Relaxed structures: ScCo2ZnGe2

Films of ScCo2ZnGe2 with (11-20) faces were cut to different thicknesses. Each has the bulk's composition, and bare surfaces. Indices refer to the conventional cell of the ordered crystal (P-3m1). The in-plane lattice was held at the bulk's, and all atoms relaxed.

The (11-20) surface of ScCo2ZnGe2 (P-3m1), 4.0 Å film, relaxed in r2SCAN:
12
Lattice="6.2681 0 0 0 6.8812 0 0 0 14.9825" pbc="T T F"
Zn 3.134 3.441 6.209
Ge 4.522 1.156 6.259
Ge 1.746 5.725 6.259
Co 2.242 1.1 6.783
Co 4.026 5.781 6.783
Sc 0 3.441 6.925
Sc 0 0 8.057
Co 4.026 2.341 8.2
Co 2.242 4.54 8.2
Ge 1.746 2.284 8.723
Ge 4.522 4.597 8.723
Zn 3.134 0 8.774

The (11-20) surface of ScCo2ZnGe2 (P-3m1), 4.0 Å film, relaxed in PBEsol:
12
Lattice="6.1675 0 0 0 6.871 0 0 0 14.9825" pbc="T T F"
Ge 4.463 1.133 6.242
Zn 3.084 3.436 6.211
Ge 1.705 5.738 6.242
Co 2.18 1.11 6.791
Co 3.987 5.761 6.791
Sc 0 3.436 6.902
Sc 0 0 8.081
Co 3.987 2.326 8.192
Co 2.18 4.545 8.192
Ge 1.705 2.303 8.74
Ge 4.463 4.568 8.74
Zn 3.084 0 8.771

The (11-20) surface of ScCo2ZnGe2 (P-3m1), 5.9 Å film, relaxed in r2SCAN:
18
Lattice="6.2681 0 0 0 6.8812 0 0 0 16.965" pbc="T T F"
Zn 3.134 3.441 6.323
Ge 4.599 1.157 6.389
Ge 1.669 5.724 6.389
Co 2.28 1.095 6.575
Co 3.988 5.786 6.575
Sc 0 3.441 6.721
Sc 0 0 8.483
Zn 3.134 0 8.483
Ge 1.675 2.254 8.483
Co 4.056 2.323 8.483
Co 2.212 4.558 8.483
Ge 4.593 4.627 8.483
Sc 0 3.441 10.244
Co 2.28 1.095 10.39
Co 3.988 5.786 10.39
Ge 4.599 1.157 10.576
Zn 3.134 3.441 10.642
Ge 1.669 5.724 10.576

The (11-20) surface of ScCo2ZnGe2 (P-3m1), 5.9 Å film, relaxed in PBEsol:
18
Lattice="6.1675 0 0 0 6.871 0 0 0 16.965" pbc="T T F"
Zn 3.084 3.436 6.328
Ge 4.552 1.145 6.386
Ge 1.616 5.726 6.386
Co 2.228 1.099 6.577
Co 3.94 5.772 6.577
Sc 0 3.436 6.715
Sc 0 0 8.483
Zn 3.084 0 8.483
Ge 1.636 2.258 8.483
Co 4.015 2.308 8.483
Co 2.152 4.563 8.483
Ge 4.531 4.613 8.483
Sc 0 3.436 10.25
Co 2.228 1.099 10.388
Co 3.94 5.772 10.388
Ge 4.552 1.145 10.579
Zn 3.084 3.436 10.637
Ge 1.616 5.726 10.579

The (11-20) surface of ScCo2ZnGe2 (P-3m1), 7.9 Å film, relaxed in r2SCAN:
24
Lattice="6.2681 0 0 0 6.8812 0 0 0 18.9475" pbc="T T F"
Ge 4.613 1.121 6.348
Zn 3.134 3.441 6.303
Ge 1.655 5.76 6.348
Co 2.304 1.101 6.629
Co 3.964 5.781 6.629
Sc 0 3.441 6.733
Sc 0 0 8.435
Co 4.072 2.313 8.396
Co 2.196 4.569 8.396
Ge 1.656 2.255 8.519
Ge 4.612 4.627 8.519
Zn 3.134 0 8.573
Ge 4.612 1.186 10.428
Zn 3.134 3.441 10.374
Ge 1.656 5.695 10.428
Sc 0 3.441 10.513
Co 2.196 1.128 10.551
Co 4.072 5.753 10.551
Sc 0 0 12.215
Co 3.964 2.34 12.318
Co 2.304 4.541 12.318
Zn 3.134 0 12.645
Ge 1.655 2.319 12.6
Ge 4.613 4.562 12.6

The (11-20) surface of ScCo2ZnGe2 (P-3m1), 7.9 Å film, relaxed in PBEsol:
24
Lattice="6.1675 0 0 0 6.871 0 0 0 18.9475" pbc="T T F"
Ge 4.568 1.109 6.344
Zn 3.084 3.436 6.302
Ge 1.6 5.762 6.344
Co 2.253 1.104 6.638
Co 3.915 5.767 6.638
Sc 0 3.436 6.733
Sc 0 0 8.443
Co 4.024 2.31 8.384
Co 2.143 4.561 8.384
Ge 1.611 2.25 8.534
Ge 4.556 4.621 8.534
Zn 3.084 0 8.579
Ge 4.556 1.185 10.414
Zn 3.084 3.436 10.369
Ge 1.611 5.686 10.414
Sc 0 3.436 10.505
Co 2.143 1.125 10.564
Co 4.024 5.746 10.564
Sc 0 0 12.214
Co 3.915 2.332 12.309
Co 2.253 4.539 12.309
Zn 3.084 0 12.645
Ge 1.6 2.327 12.603
Ge 4.568 4.544 12.603
